Relaxed structures: Sr2Ru4Ge2AsP

Biaxial strain was applied to Sr2Ru4Ge2AsP in the (100) plane. Positive strain is tensile. Indices refer to the conventional cell of the ordered crystal (Amm2). On the tetragonal axes of the simpler crystal in which As and P aren't told apart, (100) is of the type {110}. The atoms and the rest of the lattice relaxed, so that the only stress is the imposed one.

Sr2Ru4Ge2AsP (Amm2), relaxed in AM05 (VASP):
{"group": "Amm2", "cell": {"a": 5.926, "b": 5.921, "c": 10.415}, "sites": [["As", "2b", 0.5, 0, 0.8663], ["Ge", "2a", 0, 0, 0.6352], ["Ge", "2b", 0.5, 0, 0.1401], ["P", "2a", 0, 0, 0.3527], ["Ru", "8f", 0.2451, 0.2471, 0.256], ["Sr", "2a", 0, 0, 0.0007], ["Sr", "2b", 0.5, 0, 0.501]]}

Sr2Ru4Ge2AsP (Amm2), relaxed in HSEsol+SOC (our DFT code):
{"group": "Amm2", "cell": {"a": 5.92, "b": 5.917, "c": 10.316}, "sites": [["As", "2b", 0.5, 0, 0.8639], ["Ge", "2a", 0, 0, 0.6393], ["Ge", "2b", 0.5, 0, 0.1427], ["P", "2a", 0, 0, 0.3484], ["Ru", "8f", 0.2455, 0.2468, 0.256], ["Sr", "2a", 0, 0, 0.0008], ["Sr", "2b", 0.5, 0, 0.5012]]}

Sr2Ru4Ge2AsP (Amm2), -2% biaxial strain in the (100) plane, relaxed in r2SCAN (our DFT code):
{"group": "Amm2", "cell": {"a": 6.011, "b": 5.839, "c": 10.413}, "sites": [["As", "2b", 0.5, 0, 0.1336], ["Ge", "2a", 0, 0, 0.3646], ["Ge", "2b", 0.5, 0, 0.8585], ["P", "2a", 0, 0, 0.6479], ["Ru", "8f", 0.2446, 0.2476, 0.7442], ["Sr", "2a", 0, 0, 0.9995], ["Sr", "2b", 0.5, 0, 0.4987]]}

Sr2Ru4Ge2AsP (Amm2), -2% biaxial strain in the (100) plane, relaxed in PBEsol (our DFT code):
{"group": "Amm2", "cell": {"a": 5.983, "b": 5.805, "c": 10.181}, "sites": [["As", "2b", 0.5, 0, 0.1311], ["Ge", "2a", 0, 0, 0.3696], ["Ge", "2b", 0.5, 0, 0.8616], ["P", "2a", 0, 0, 0.6436], ["Ru", "8f", 0.2441, 0.2479, 0.744], ["Sr", "2a", 0, 0, 0.9991], ["Sr", "2b", 0.5, 0, 0.4985]]}

Sr2Ru4Ge2AsP (Amm2), -2% biaxial strain in the (100) plane, relaxed in AM05 (VASP):
{"group": "Amm2", "cell": {"a": 5.979, "b": 5.803, "c": 10.207}, "sites": [["As", "2b", 0.5, 0, 0.1317], ["Ge", "2a", 0, 0, 0.3692], ["Ge", "2b", 0.5, 0, 0.8615], ["P", "2a", 0, 0, 0.6438], ["Ru", "8f", 0.2441, 0.2478, 0.744], ["Sr", "2a", 0, 0, 0.9992], ["Sr", "2b", 0.5, 0, 0.4985]]}

Sr2Ru4Ge2AsP (Amm2), -2% biaxial strain in the (100) plane, relaxed in HSEsol+SOC (our DFT code):
{"group": "Amm2", "cell": {"a": 5.966, "b": 5.798, "c": 10.11}, "sites": [["As", "2b", 0.5, 0, 0.1337], ["Ge", "2a", 0, 0, 0.3655], ["Ge", "2b", 0.5, 0, 0.8593], ["P", "2a", 0, 0, 0.6476], ["Ru", "8f", 0.2446, 0.2476, 0.744], ["Sr", "2a", 0, 0, 0.9992], ["Sr", "2b", 0.5, 0, 0.4984]]}

Sr2Ru4Ge2AsP (Amm2), -1% biaxial strain in the (100) plane, relaxed in r2SCAN (our DFT code):
{"group": "Amm2", "cell": {"a": 5.986, "b": 5.898, "c": 10.519}, "sites": [["As", "2b", 0.5, 0, 0.8653], ["Ge", "2a", 0, 0, 0.6376], ["Ge", "2b", 0.5, 0, 0.1424], ["P", "2a", 0, 0, 0.3503], ["Ru", "8f", 0.245, 0.2472, 0.2558], ["Sr", "2a", 0, 0, 0.0005], ["Sr", "2b", 0.5, 0, 0.5011]]}

Sr2Ru4Ge2AsP (Amm2), -1% biaxial strain in the (100) plane, relaxed in PBEsol (our DFT code):
{"group": "Amm2", "cell": {"a": 5.955, "b": 5.864, "c": 10.285}, "sites": [["As", "2b", 0.5, 0, 0.1321], ["Ge", "2a", 0, 0, 0.3675], ["Ge", "2b", 0.5, 0, 0.8609], ["P", "2a", 0, 0, 0.6453], ["Ru", "8f", 0.2446, 0.2475, 0.744], ["Sr", "2a", 0, 0, 0.9992], ["Sr", "2b", 0.5, 0, 0.4987]]}

Sr2Ru4Ge2AsP (Amm2), -1% biaxial strain in the (100) plane, relaxed in AM05 (VASP):
{"group": "Amm2", "cell": {"a": 5.952, "b": 5.862, "c": 10.311}, "sites": [["As", "2b", 0.5, 0, 0.1326], ["Ge", "2a", 0, 0, 0.367], ["Ge", "2b", 0.5, 0, 0.8607], ["P", "2a", 0, 0, 0.6455], ["Ru", "8f", 0.2446, 0.2475, 0.744], ["Sr", "2a", 0, 0, 0.9992], ["Sr", "2b", 0.5, 0, 0.4988]]}

Sr2Ru4Ge2AsP (Amm2), -1% biaxial strain in the (100) plane, relaxed in HSEsol+SOC (our DFT code):
{"group": "Amm2", "cell": {"a": 5.942, "b": 5.858, "c": 10.213}, "sites": [["As", "2b", 0.5, 0, 0.1349], ["Ge", "2a", 0, 0, 0.3632], ["Ge", "2b", 0.5, 0, 0.8584], ["P", "2a", 0, 0, 0.6495], ["Ru", "8f", 0.245, 0.2472, 0.744], ["Sr", "2a", 0, 0, 0.9992], ["Sr", "2b", 0.5, 0, 0.4986]]}

Sr2Ru4Ge2AsP (Amm2), +1% biaxial strain in the (100) plane, relaxed in r2SCAN (our DFT code):
{"group": "Amm2", "cell": {"a": 5.937, "b": 6.017, "c": 10.731}, "sites": [["As", "2b", 0.5, 0, 0.1372], ["Ge", "2a", 0, 0, 0.3579], ["Ge", "2b", 0.5, 0, 0.8555], ["P", "2a", 0, 0, 0.6534], ["Ru", "8f", 0.2459, 0.2464, 0.7442], ["Sr", "2a", 0, 0, 0.9995], ["Sr", "2b", 0.5, 0, 0.4994]]}

Sr2Ru4Ge2AsP (Amm2), +1% biaxial strain in the (100) plane, relaxed in PBEsol (our DFT code):
{"group": "Amm2", "cell": {"a": 5.903, "b": 5.983, "c": 10.493}, "sites": [["As", "2b", 0.5, 0, 0.1343], ["Ge", "2a", 0, 0, 0.363], ["Ge", "2b", 0.5, 0, 0.8593], ["P", "2a", 0, 0, 0.6488], ["Ru", "8f", 0.2456, 0.2467, 0.744], ["Sr", "2a", 0, 0, 0.9993], ["Sr", "2b", 0.5, 0, 0.4991]]}

Sr2Ru4Ge2AsP (Amm2), +1% biaxial strain in the (100) plane, relaxed in AM05 (VASP):
{"group": "Amm2", "cell": {"a": 5.902, "b": 5.98, "c": 10.52}, "sites": [["As", "2b", 0.5, 0, 0.1349], ["Ge", "2a", 0, 0, 0.3625], ["Ge", "2b", 0.5, 0, 0.859], ["P", "2a", 0, 0, 0.6491], ["Ru", "8f", 0.2456, 0.2467, 0.744], ["Sr", "2a", 0, 0, 0.9993], ["Sr", "2b", 0.5, 0, 0.4992]]}

Sr2Ru4Ge2AsP (Amm2), +1% biaxial strain in the (100) plane, relaxed in HSEsol+SOC (our DFT code):
{"group": "Amm2", "cell": {"a": 5.9, "b": 5.976, "c": 10.419}, "sites": [["As", "2b", 0.5, 0, 0.1374], ["Ge", "2a", 0, 0, 0.3583], ["Ge", "2b", 0.5, 0, 0.8561], ["P", "2a", 0, 0, 0.6538], ["Ru", "8f", 0.2459, 0.2465, 0.744], ["Sr", "2a", 0, 0, 0.9992], ["Sr", "2b", 0.5, 0, 0.4991]]}

Sr2Ru4Ge2AsP (Amm2), +2% biaxial strain in the (100) plane, relaxed in r2SCAN (our DFT code):
{"group": "Amm2", "cell": {"a": 5.915, "b": 6.077, "c": 10.838}, "sites": [["As", "2b", 0.5, 0, 0.1385], ["Ge", "2a", 0, 0, 0.3557], ["Ge", "2b", 0.5, 0, 0.8543], ["P", "2a", 0, 0, 0.6552], ["Ru", "8f", 0.2463, 0.246, 0.7442], ["Sr", "2a", 0, 0, 0.9995], ["Sr", "2b", 0.5, 0, 0.4997]]}

Sr2Ru4Ge2AsP (Amm2), +2% biaxial strain in the (100) plane, relaxed in PBEsol (our DFT code):
{"group": "Amm2", "cell": {"a": 5.88, "b": 6.042, "c": 10.596}, "sites": [["As", "2b", 0.5, 0, 0.1355], ["Ge", "2a", 0, 0, 0.3607], ["Ge", "2b", 0.5, 0, 0.8584], ["P", "2a", 0, 0, 0.6506], ["Ru", "8f", 0.246, 0.2463, 0.744], ["Sr", "2a", 0, 0, 0.9993], ["Sr", "2b", 0.5, 0, 0.4994]]}

Sr2Ru4Ge2AsP (Amm2), +2% biaxial strain in the (100) plane, relaxed in AM05 (VASP):
{"group": "Amm2", "cell": {"a": 5.879, "b": 6.04, "c": 10.624}, "sites": [["As", "2b", 0.5, 0, 0.1361], ["Ge", "2a", 0, 0, 0.3601], ["Ge", "2b", 0.5, 0, 0.858], ["P", "2a", 0, 0, 0.6509], ["Ru", "8f", 0.2461, 0.2463, 0.744], ["Sr", "2a", 0, 0, 0.9994], ["Sr", "2b", 0.5, 0, 0.4995]]}

Sr2Ru4Ge2AsP (Amm2), +2% biaxial strain in the (100) plane, relaxed in HSE06 (our DFT code):
{"group": "Amm2", "cell": {"a": 5.929, "b": 6.082, "c": 10.684}, "sites": [["As", "2b", 0.5, 0, 0.1402], ["Ge", "2a", 0, 0, 0.3535], ["Ge", "2b", 0.5, 0, 0.853], ["P", "2a", 0, 0, 0.6586], ["Ru", "8f", 0.2463, 0.2459, 0.7439], ["Sr", "2a", 0, 0, 0.9992], ["Sr", "2b", 0.5, 0, 0.4995]]}

Sr2Ru4Ge2AsP (Amm2), +2% biaxial strain in the (100) plane, relaxed in HSEsol+SOC (our DFT code):
{"group": "Amm2", "cell": {"a": 5.881, "b": 6.035, "c": 10.522}, "sites": [["As", "2b", 0.5, 0, 0.1387], ["Ge", "2a", 0, 0, 0.3558], ["Ge", "2b", 0.5, 0, 0.8549], ["P", "2a", 0, 0, 0.656], ["Ru", "8f", 0.2463, 0.2461, 0.744], ["Sr", "2a", 0, 0, 0.9992], ["Sr", "2b", 0.5, 0, 0.4994]]}

Sr2Ru4Ge2AsP (Amm2), +2% biaxial strain in the (100) plane, other dimensions held, relaxed in r2SCAN (our DFT code):
{"group": "Amm2", "cell": {"a": 5.961, "b": 6.077, "c": 10.838}, "sites": [["As", "2b", 0.5, 0, 0.1391], ["Ge", "2a", 0, 0, 0.3551], ["Ge", "2b", 0.5, 0, 0.8534], ["P", "2a", 0, 0, 0.656], ["Ru", "8f", 0.246, 0.246, 0.7443], ["Sr", "2a", 0, 0, 0.9995], ["Sr", "2b", 0.5, 0, 0.4996]]}

Sr2Ru4Ge2AsP (Amm2), +2% biaxial strain in the (100) plane, other dimensions held, relaxed in PBEsol (our DFT code):
{"group": "Amm2", "cell": {"a": 5.928, "b": 6.042, "c": 10.596}, "sites": [["As", "2b", 0.5, 0, 0.1362], ["Ge", "2a", 0, 0, 0.36], ["Ge", "2b", 0.5, 0, 0.8575], ["P", "2a", 0, 0, 0.6514], ["Ru", "8f", 0.2458, 0.2463, 0.744], ["Sr", "2a", 0, 0, 0.9993], ["Sr", "2b", 0.5, 0, 0.4992]]}

Sr2Ru4Ge2AsP (Amm2), +2% biaxial strain in the (100) plane, other dimensions held, relaxed in AM05 (VASP):
{"group": "Amm2", "cell": {"a": 5.926, "b": 6.04, "c": 10.624}, "sites": [["As", "2b", 0.5, 0, 0.1368], ["Ge", "2a", 0, 0, 0.3595], ["Ge", "2b", 0.5, 0, 0.8572], ["P", "2a", 0, 0, 0.6517], ["Ru", "8f", 0.2459, 0.2463, 0.744], ["Sr", "2a", 0, 0, 0.9994], ["Sr", "2b", 0.5, 0, 0.4993]]}

Sr2Ru4Ge2AsP (Amm2), +2% biaxial strain in the (100) plane, other dimensions held, relaxed in HSEsol+SOC (our DFT code):
{"group": "Amm2", "cell": {"a": 5.92, "b": 6.035, "c": 10.522}, "sites": [["As", "2b", 0.5, 0, 0.1393], ["Ge", "2a", 0, 0, 0.3552], ["Ge", "2b", 0.5, 0, 0.8542], ["P", "2a", 0, 0, 0.6567], ["Ru", "8f", 0.2461, 0.2461, 0.744], ["Sr", "2a", 0, 0, 0.9992], ["Sr", "2b", 0.5, 0, 0.4992]]}
